Relaxed structures: MoO3

A uniaxial stress strained MoO3 along [010]. Positive strain is tensile. The atoms and the rest of the lattice relaxed, so that the only stress is the imposed one.

MoO3 (Cmcm), unstable to distortion according to a learned potential, relaxed in BEEF-vdW (VASP) (doubtful: it relaxed to a cell whose proportions differ from the given one's by over 8%):
{"group": "Cmcm", "cell": {"a": 3.784, "b": 15.965, "c": 3.741}, "sites": [["Mo", "4c", 0, 0.0991, 0.75], ["O", "4c", 0, 0.0655, 0.25], ["O", "4c", 0, 0.204, 0.75], ["O", "4c", 0, 0.4196, 0.25]]}

MoO3 (Cmcm), -1% uniaxial strain along [010], relaxed in r2SCAN+rVV10 (VASP):
{"group": "Cmcm", "cell": {"a": 3.75, "b": 13.82, "c": 3.738}, "sites": [["Mo", "4c", 0, 0.1069, 0.75], ["O", "4c", 0, 0.0699, 0.25], ["O", "4c", 0, 0.2276, 0.75], ["O", "4c", 0, 0.4143, 0.25]]}

MoO3 (Cmcm), -1% uniaxial strain along [010], relaxed in rev-vdW-DF2 (VASP):
{"group": "Cmcm", "cell": {"a": 3.768, "b": 14.274, "c": 3.752}, "sites": [["Mo", "4c", 0, 0.1042, 0.25], ["O", "4c", 0, 0.0684, 0.75], ["O", "4c", 0, 0.2218, 0.25], ["O", "4c", 0, 0.4161, 0.75]]}

MoO3 (Cmcm), -1% uniaxial strain along [010], relaxed in BEEF-vdW (VASP) (doubtful: it relaxed to a cell whose proportions differ from the given one's by over 8%):
{"group": "Cmcm", "cell": {"a": 3.785, "b": 15.806, "c": 3.745}, "sites": [["Mo", "4c", 0, 0.0995, 0.75], ["O", "4c", 0, 0.0658, 0.25], ["O", "4c", 0, 0.2054, 0.75], ["O", "4c", 0, 0.4192, 0.25]]}

MoO3 (Cmcm), -0.5% uniaxial strain along [010], relaxed in r2SCAN+rVV10 (VASP):
{"group": "Cmcm", "cell": {"a": 3.75, "b": 13.89, "c": 3.735}, "sites": [["Mo", "4c", 0, 0.1066, 0.75], ["O", "4c", 0, 0.0696, 0.25], ["O", "4c", 0, 0.2267, 0.75], ["O", "4c", 0, 0.4145, 0.25]]}

MoO3 (Cmcm), -0.5% uniaxial strain along [010], relaxed in rev-vdW-DF2 (VASP):
{"group": "Cmcm", "cell": {"a": 3.768, "b": 14.346, "c": 3.75}, "sites": [["Mo", "4c", 0, 0.1039, 0.25], ["O", "4c", 0, 0.0681, 0.75], ["O", "4c", 0, 0.2209, 0.25], ["O", "4c", 0, 0.4163, 0.75]]}

MoO3 (Cmcm), -0.5% uniaxial strain along [010], relaxed in BEEF-vdW (VASP) (doubtful: it relaxed to a cell whose proportions differ from the given one's by over 8%):
{"group": "Cmcm", "cell": {"a": 3.785, "b": 15.886, "c": 3.743}, "sites": [["Mo", "4c", 0, 0.0993, 0.75], ["O", "4c", 0, 0.0657, 0.25], ["O", "4c", 0, 0.2047, 0.75], ["O", "4c", 0, 0.4194, 0.25]]}

MoO3 (Cmcm), +0.5% uniaxial strain along [010], relaxed in r2SCAN+rVV10 (VASP):
{"group": "Cmcm", "cell": {"a": 3.749, "b": 14.03, "c": 3.731}, "sites": [["Mo", "4c", 0, 0.106, 0.75], ["O", "4c", 0, 0.0691, 0.25], ["O", "4c", 0, 0.225, 0.75], ["O", "4c", 0, 0.4149, 0.25]]}

MoO3 (Cmcm), +0.5% uniaxial strain along [010], relaxed in rev-vdW-DF2 (VASP):
{"group": "Cmcm", "cell": {"a": 3.767, "b": 14.49, "c": 3.746}, "sites": [["Mo", "4c", 0, 0.1032, 0.75], ["O", "4c", 0, 0.0676, 0.25], ["O", "4c", 0, 0.2191, 0.75], ["O", "4c", 0, 0.4168, 0.25]]}

MoO3 (Cmcm), +0.5% uniaxial strain along [010], relaxed in BEEF-vdW (VASP) (doubtful: it relaxed to a cell whose proportions differ from the given one's by over 8%):
{"group": "Cmcm", "cell": {"a": 3.783, "b": 16.046, "c": 3.739}, "sites": [["Mo", "4c", 0, 0.0989, 0.25], ["O", "4c", 0, 0.0654, 0.75], ["O", "4c", 0, 0.2032, 0.25], ["O", "4c", 0, 0.4198, 0.75]]}

MoO3 (Cmcm), +1% uniaxial strain along [010], relaxed in r2SCAN+rVV10 (VASP):
{"group": "Cmcm", "cell": {"a": 3.749, "b": 14.1, "c": 3.729}, "sites": [["Mo", "4c", 0, 0.1057, 0.75], ["O", "4c", 0, 0.0689, 0.25], ["O", "4c", 0, 0.2241, 0.75], ["O", "4c", 0, 0.4152, 0.25]]}

MoO3 (Cmcm), +1% uniaxial strain along [010], relaxed in rev-vdW-DF2 (VASP):
{"group": "Cmcm", "cell": {"a": 3.767, "b": 14.562, "c": 3.744}, "sites": [["Mo", "4c", 0, 0.1029, 0.75], ["O", "4c", 0, 0.0673, 0.25], ["O", "4c", 0, 0.2182, 0.75], ["O", "4c", 0, 0.4171, 0.25]]}

MoO3 (Cmcm), +1% uniaxial strain along [010], relaxed in BEEF-vdW (VASP) (doubtful: it relaxed to a cell whose proportions differ from the given one's by over 8%):
{"group": "Cmcm", "cell": {"a": 3.783, "b": 16.125, "c": 3.737}, "sites": [["Mo", "4c", 0, 0.0986, 0.75], ["O", "4c", 0, 0.0652, 0.25], ["O", "4c", 0, 0.2025, 0.75], ["O", "4c", 0, 0.42, 0.25]]}

MoO3 (Cmcm), +1% uniaxial strain along [010], other dimensions held, relaxed in r2SCAN+rVV10 (VASP):
{"group": "Cmcm", "cell": {"a": 3.749, "b": 14.1, "c": 3.733}, "sites": [["Mo", "4c", 0, 0.1056, 0.75], ["O", "4c", 0, 0.0689, 0.25], ["O", "4c", 0, 0.2239, 0.75], ["O", "4c", 0, 0.4153, 0.25]]}

MoO3 (Cmcm), +1% uniaxial strain along [010], other dimensions held, relaxed in rev-vdW-DF2 (VASP):
{"group": "Cmcm", "cell": {"a": 3.768, "b": 14.562, "c": 3.748}, "sites": [["Mo", "4c", 0, 0.1028, 0.25], ["O", "4c", 0, 0.0673, 0.75], ["O", "4c", 0, 0.2181, 0.25], ["O", "4c", 0, 0.4172, 0.75]]}

MoO3 (Cmcm), +1% uniaxial strain along [010], other dimensions held, relaxed in BEEF-vdW (VASP) (doubtful: it relaxed to a cell whose proportions differ from the given one's by over 8%):
{"group": "Cmcm", "cell": {"a": 3.784, "b": 16.125, "c": 3.741}, "sites": [["Mo", "4c", 0, 0.0984, 0.75], ["O", "4c", 0, 0.0651, 0.25], ["O", "4c", 0, 0.2023, 0.75], ["O", "4c", 0, 0.4201, 0.25]]}
